Crystal record: ZrHgTe2 (R-3m)

ZrHgTe2 was derived from ZrHgSe2 (R-3m) by replacing Se by Te.

VASP relaxed the cell in r2SCAN, with PBE PAW potentials (Zr_sv, Te, Hg), a 450 eV cutoff, Gaussian smearing of 0.1 eV. That geometry also served for LDA (Quantum ESPRESSO). A copy was also relaxed with PBEsol (VASP) and the machine-learned potential PET-OMAD-S.

Computing times, on virtual CPUs of a shared Intel Xeon server
Method | k-points | One run
r2SCAN (VASP) | 11×11×11 | not given
PBEsol (VASP) | 11×11×11 | not given
LDA (Quantum ESPRESSO) | 11×11×11 | 5.7 min on 1 CPU
LAK (VASP) | 11×11×11 | not given
HSE06 (VASP) | 6×6×6 | not given
PET-OMAD-S | n/a | under 1 s on 1 CPU
One run is the wall time to compute the 4-atom cell from scratch, at fixed geometry with those k-points, plus any analysis of its bands, orbitals and charges, which differs between methods.

The Fermi velocity is from interpolated bands, which at times puts it 10 to 20% too low. The density of states is a broadened average over interpolated bands, and can be 20% or more from the value at the Fermi level itself.

data_ZrHgTe2
_symmetry_space_group_name_H-M 'R-3m'
_symmetry_Int_Tables_number 166
_cell_length_a 3.992
_cell_length_b 3.992
_cell_length_c 28.636
_cell_angle_alpha 90
_cell_angle_beta 90
_cell_angle_gamma 120
loop_
_atom_site_label
_atom_site_fract_x
_atom_site_fract_y
_atom_site_fract_z
Te1 0 0 0.2288
Zr1 0 0 0.5
Hg1 0 0 0

Property | r2SCAN | PBEsol | PET-OMAD-S | LDA
Formation energy (eV/atom) | −0.773 | −0.630 | −0.637 | n/a
Volume per atom (Å³) | 32.94 | 28.30 | 27.96 | n/a
Bulk modulus (GPa) | n/a | 28 | 31 | n/a
Density of states at E_F (states/eV per atom) | 0.16 | 0.29 | n/a | 0.24
Shear modulus (GPa) | n/a | 17 | 18 | n/a
Debye temperature from elasticity (K) | n/a | 157 | 163 | n/a
Highest phonon at Γ (cm⁻¹) | n/a | 228 | 235 | n/a
Mean Fermi velocity (10⁵ m/s) | 3.8 | 5.5 | n/a | 4.2

It has no band gap in r2SCAN, and the states at the Fermi level are mainly Zr d and Te p. MS-B86bl in the program VASP has no result, as it relaxes the parent to another structure.

At 0 K, PBEsol finds no imaginary vibration at the zone centre.